Relaxed structures: Sc7NiCl12

One point defect at a time was put into Sc7NiCl12: Sc vacancy (next to 5 Cl and 1 Ni); Sc interstitial. The perfect cell has 40 atoms. Its lattice was held, and the atoms relaxed.

A neutral Sc vacancy (next to 5 Cl and 1 Ni) in Sc7NiCl12 (R-3), 40-atom cell, spin-polarized, relaxed in r2SCAN:
39
Lattice="-6.6294 3.8275 -6.0618 0 7.655 6.0618 6.6294 3.8275 -6.0618" pbc="T T T"
Cl 1.469 6.193 -9.078
Cl -1.955 6.976 -9.056
Cl 0.58 9.555 -9.144
Sc -0.038 7.687 -7.689
Cl -0.461 5.713 -6.102
Cl 1.953 8.209 -6.13
Cl -1.458 9.073 -6.11
Cl 3.053 4.785 -6.014
Cl -4.026 6.451 -5.98
Cl 0.915 11.756 -5.987
Sc -4.643 4.345 -4.665
Sc -0.57 13.342 -4.636
Sc 1.527 6.24 -4.396
Sc -1.9 7.124 -4.397
Sc 0.533 9.543 -4.407
Cl -2.516 4.983 -3.152
Cl -0.977 11.167 -3.104
Cl 1.025 4.087 -3.009
Cl 3.536 6.774 -3.015
Ni 0.017 7.643 -3.039
Cl 2.579 10.294 -2.961
Cl -3.572 8.567 -2.947
Sc 1.955 8.14 -1.67
Sc -1.407 9.025 -1.673
Sc -0.467 5.709 -1.648
Sc 0.49 2.022 -1.388
Sc -5.298 10.118 -1.315
Sc 4.571 11.085 -1.309
Cl -0.915 3.621 -0.169
Cl -3.082 10.54 -0.077
Cl -1.993 7.084 0.015
Cl 3.994 8.911 -0.04
Cl 0.482 9.634 0.037
Ni -6.575 11.43 -0.044
Cl 1.49 6.235 0.062
Sc -0.031 7.655 1.551
Cl -1.514 9.14 3.018
Cl -0.581 5.705 3.073
Cl 1.963 8.22 3.054

A neutral Sc vacancy (next to 5 Cl and 1 Ni) in Sc7NiCl12 (R-3), 40-atom cell, spin-polarized, relaxed in PBEsol:
39
Lattice="-6.551 3.7822 -5.9667 0 7.5644 5.9667 6.551 3.7822 -5.9667" pbc="T T T"
Cl 0.588 9.476 -8.979
Cl 1.467 6.103 -8.936
Cl -1.945 6.887 -8.908
Sc -0.035 7.591 -7.582
Cl -0.457 5.63 -6.008
Cl 1.941 8.107 -6.04
Cl -1.442 8.979 -6.023
Cl 3.015 4.722 -5.918
Cl -3.981 6.387 -5.896
Cl 0.935 11.608 -5.901
Sc -4.59 4.304 -4.571
Sc -0.55 13.174 -4.565
Sc -1.894 7.032 -4.357
Sc 0.523 9.452 -4.358
Sc 1.517 6.161 -4.345
Cl -2.484 4.916 -3.096
Cl 1.015 4.036 -2.959
Cl 3.498 6.69 -2.958
Ni 0.014 7.551 -2.99
Cl -0.971 11.041 -3.05
Cl -3.535 8.462 -2.916
Cl 2.549 10.175 -2.929
Sc -0.474 5.618 -1.617
Sc 1.945 8.057 -1.624
Sc -1.408 8.935 -1.629
Sc 0.478 2.017 -1.355
Sc -5.209 9.98 -1.326
Sc 4.51 10.939 -1.309
Cl -0.939 3.575 -0.142
Cl -3.03 10.422 -0.076
Cl -1.96 7.003 0.038
Cl 3.95 8.793 -0.033
Cl 0.485 9.522 0.047
Ni -6.501 11.299 -0.048
Cl 1.445 6.163 0.086
Sc -0.037 7.576 1.557
Cl -0.58 5.621 3.011
Cl 1.942 8.125 2.991
Cl -1.503 9.052 2.951

A neutral Sc interstitial in Sc7NiCl12 (R-3), 40-atom cell, spin-polarized, relaxed in r2SCAN:
41
Lattice="-6.6294 3.8275 -6.0618 0 7.655 6.0618 6.6294 3.8275 -6.0618" pbc="T T T"
Cl -2.012 7.091 -9.095
Cl 0.521 9.651 -9.09
Cl 1.558 6.224 -9.038
Sc -0.034 7.705 -7.569
Sc 3.762 6.571 -7.472
Cl -0.528 5.668 -6.072
Cl 2.099 8.152 -6.085
Cl -1.542 9.134 -6.061
Ni 0.015 15.265 -6.071
Cl 2.894 4.65 -5.978
Cl -4.018 6.475 -5.962
Cl 0.965 11.729 -5.987
Sc -4.746 4.368 -4.759
Sc 5.18 5.23 -4.781
Sc -0.598 13.395 -4.742
Sc 1.369 6.219 -4.36
Sc -1.929 7.169 -4.395
Sc 0.484 9.573 -4.442
Cl 3.559 6.702 -3.133
Cl -0.943 11.234 -3.091
Cl -2.601 4.957 -2.99
Ni -0.004 7.672 -3.033
Cl 2.604 10.292 -3.001
Cl 0.935 4.089 -2.929
Cl -3.561 8.555 -2.929
Sc 1.932 8.197 -1.662
Sc -1.397 9.098 -1.656
Sc -0.463 5.803 -1.587
Sc 0.46 1.848 -1.479
Sc 4.756 10.998 -1.493
Sc -5.244 10.072 -1.406
Cl 4.021 8.849 -0.138
Cl -3.061 10.549 -0.078
Cl -0.911 3.672 -0.004
Cl 1.491 6.284 0.045
Cl -1.958 7.145 0.041
Cl 0.513 9.655 0.026
Sc -0.004 7.716 1.701
Cl -1.584 9.201 2.895
Cl -0.486 5.573 2.967
Cl 2.101 8.195 3.014

A neutral Sc interstitial in Sc7NiCl12 (R-3), 40-atom cell, spin-polarized, relaxed in PBEsol (doubtful):
41
Lattice="-6.551 3.7822 -5.9667 0 7.5644 5.9667 6.551 3.7822 -5.9667" pbc="T T T"
Cl 1.565 6.001 -8.999
Cl -1.922 6.979 -8.875
Cl 0.588 9.507 -8.903
Sc 0.189 7.469 -7.453
Sc 3.493 6.583 -7.42
Cl -1.41 8.947 -6.072
Cl -0.507 5.53 -5.973
Cl 0.944 11.599 -5.954
Cl -4.002 6.41 -5.901
Cl 2.146 8.163 -5.939
Cl 2.936 4.618 -5.843
Sc -4.642 4.31 -4.653
Sc -0.552 13.217 -4.631
Sc 5.163 5.124 -4.537
Sc 1.404 6.167 -4.368
Sc -1.895 7.08 -4.393
Sc 0.497 9.472 -4.413
Cl -0.958 11.091 -3.08
Cl -2.581 4.92 -2.969
Cl 3.534 6.619 -3.028
Ni -0.003 7.581 -2.994
Cl 0.933 4.049 -2.885
Cl -3.528 8.477 -2.941
Cl 2.553 10.195 -2.929
Sc -0.466 5.711 -1.58
Sc 1.913 8.104 -1.613
Sc -1.4 8.992 -1.648
Sc 0.425 1.899 -1.405
Sc -5.187 9.964 -1.412
Sc 4.656 10.887 -1.448
Cl 3.969 8.757 -0.1
Cl -3.028 10.439 -0.103
Cl -1.027 3.573 0.013
Cl -1.969 7.063 0.034
Cl 0.487 9.551 0.033
Ni -6.547 11.343 0.002
Cl 1.421 6.208 0.086
Sc -0.081 7.641 1.668
Cl -0.523 5.523 2.931
Cl -1.596 9.145 2.888
Cl 2.008 8.143 2.961
